Relaxed structures: Au3Ag2

One point defect at a time was put into Au3Ag2: Au vacancy (next to 8 Ag and 4 Au); Au vacancy (next to 6 Ag and 6 Au); Ag interstitial. The perfect cell has 30 atoms. Its lattice was held, and the atoms relaxed.

A neutral Au vacancy (next to 8 Ag and 4 Au) in Au3Ag2 (P4/m), 30-atom cell, relaxed in r2SCAN:
{"group": "P4/m", "cell": {"a": 6.489, "c": 12.386}, "sites": [["Ag", "4k", 0.2001, 0.4012, 0.5], ["Ag", "8l", 0.2039, 0.4014, 0.1622], ["Au", "1b", 0, 0, 0.5], ["Au", "2g", 0, 0, 0.1666], ["Au", "2h", 0.5, 0.5, 0.33], ["Au", "4j", 0.0969, 0.697, 0], ["Au", "8l", 0.1019, 0.6988, 0.3321]]}

A neutral Au vacancy (next to 8 Ag and 4 Au) in Au3Ag2 (P4/m), 30-atom cell, relaxed in PBEsol:
{"group": "P4/m", "cell": {"a": 6.409, "c": 12.278}, "sites": [["Ag", "4k", 0.1999, 0.4013, 0.5], ["Ag", "8l", 0.2034, 0.4017, 0.1624], ["Au", "1b", 0, 0, 0.5], ["Au", "2g", 0, 0, 0.1659], ["Au", "2h", 0.5, 0.5, 0.3305], ["Au", "4j", 0.0988, 0.6972, 0], ["Au", "8l", 0.1018, 0.6992, 0.3319]]}

A neutral Au vacancy (next to 6 Ag and 6 Au) in Au3Ag2 (P4/m), 30-atom cell, relaxed in r2SCAN:
29
Lattice="6.4893 0 0 0 6.4893 0 0 0 12.3862" pbc="T T T"
Ag 3.89 1.297 0.013
Au 0.006 6.463 0.049
Ag 1.29 2.614 0.051
Ag 5.222 3.901 0.058
Ag 2.567 5.178 0.066
Au 1.925 0.649 2.064
Au 5.86 1.936 2.064
Au 3.263 3.246 2.064
Au 4.54 5.816 2.064
Ag 3.89 1.297 4.116
Ag 1.29 2.614 4.077
Ag 5.222 3.901 4.071
Ag 2.567 5.178 4.062
Au 0.006 6.463 4.079
Au 1.952 0.646 6.175
Au 5.835 1.968 6.181
Au 3.237 3.249 6.17
Au 0.653 4.541 6.155
Au 4.54 5.841 6.17
Au 0.007 0.004 8.257
Ag 3.892 1.302 8.257
Ag 1.293 2.602 8.257
Ag 5.189 3.91 8.257
Ag 2.597 5.185 8.257
Au 1.952 0.646 10.34
Au 5.835 1.968 10.334
Au 3.237 3.249 10.345
Au 4.54 5.841 10.345
Au 0.653 4.541 10.36

A neutral Au vacancy (next to 6 Ag and 6 Au) in Au3Ag2 (P4/m), 30-atom cell, relaxed in PBEsol:
29
Lattice="6.409 0 0 0 6.409 0 0 0 12.2778" pbc="T T T"
Ag 3.841 1.281 0.017
Au 0.008 6.388 0.048
Ag 1.273 2.583 0.05
Ag 5.153 3.854 0.053
Ag 2.54 5.114 0.061
Au 1.904 0.635 2.046
Au 5.784 1.92 2.046
Au 3.215 3.207 2.046
Au 4.492 5.745 2.046
Ag 1.273 2.583 4.042
Ag 5.153 3.854 4.039
Ag 2.54 5.114 4.032
Au 0.008 6.388 4.045
Ag 3.841 1.281 4.076
Au 1.927 0.639 6.119
Au 5.763 1.939 6.124
Au 3.198 3.207 6.115
Au 0.645 4.485 6.106
Au 4.486 5.768 6.116
Au 0.005 0.004 8.185
Ag 3.842 1.285 8.185
Ag 1.277 2.57 8.185
Ag 5.124 3.855 8.185
Ag 2.568 5.122 8.185
Au 5.763 1.939 10.247
Au 1.927 0.639 10.251
Au 3.198 3.207 10.255
Au 0.645 4.485 10.264
Au 4.486 5.768 10.255

A neutral Ag interstitial in Au3Ag2 (P4/m), 30-atom cell, relaxed in r2SCAN:
31
Lattice="6.4893 0 0 0 6.4893 0 0 0 12.3862" pbc="T T T"
Ag 3.883 1.305 0.001
Au 0.545 4.748 1.528
Au 1.937 0.662 1.935
Au 4.402 5.796 1.946
Au 5.93 2.055 2.025
Au 3.179 3.233 2.052
Ag 1.002 3.708 3.795
Au 6.3 6.159 3.918
Ag 4.172 1.319 4.026
Ag 4.884 3.859 4.21
Ag 2.765 5.506 4.323
Ag 1.582 1.459 4.501
Au 5.879 1.983 6.2
Au 3.149 3.149 6.222
Au 0.669 4.541 6.337
Au 4.663 5.878 6.293
Au 2.091 0.425 6.751
Ag 4.012 1.361 8.344
Ag 1.269 2.584 8.312
Ag 5.202 3.891 8.257
Ag 2.672 4.99 8.431
Au 6.457 6.471 8.38
Au 1.989 0.642 10.271
Au 5.852 2.034 10.302
Au 3.24 3.174 10.349
Au 4.542 5.834 10.323
Au 0.631 4.55 10.362
Au 6.429 0.19 12.218
Ag 1.334 2.616 12.323
Ag 5.081 3.846 12.314
Ag 2.63 5.218 12.25

A neutral Ag interstitial in Au3Ag2 (P4/m), 30-atom cell, relaxed in PBEsol:
31
Lattice="6.409 0 0 0 6.409 0 0 0 12.2778" pbc="T T T"
Au 1.962 0.581 1.749
Au 0.594 4.597 1.662
Au 4.45 5.753 1.903
Au 5.886 1.988 2.039
Au 3.098 3.178 2.048
Ag 0.987 3.7 4.018
Au 6.173 6.052 4.042
Ag 4.149 1.312 4.055
Ag 4.807 3.788 4.124
Ag 2.786 5.458 4.139
Ag 1.579 1.4 4.175
Au 5.871 1.958 6.138
Au 3.085 3.147 6.143
Au 4.502 5.777 6.277
Au 0.614 4.556 6.433
Au 1.986 0.534 6.535
Ag 3.908 1.327 8.24
Ag 5.089 3.813 8.211
Au 6.365 0.039 8.318
Ag 1.275 2.574 8.268
Ag 2.62 5.043 8.322
Au 1.958 0.641 10.22
Au 5.768 1.982 10.229
Au 3.206 3.166 10.235
Au 0.623 4.493 10.242
Au 4.482 5.762 10.233
Au 6.361 0.088 12.142
Ag 2.61 5.095 12.144
Ag 3.881 1.318 12.244
Ag 1.295 2.574 12.194
Ag 5.065 3.806 12.233
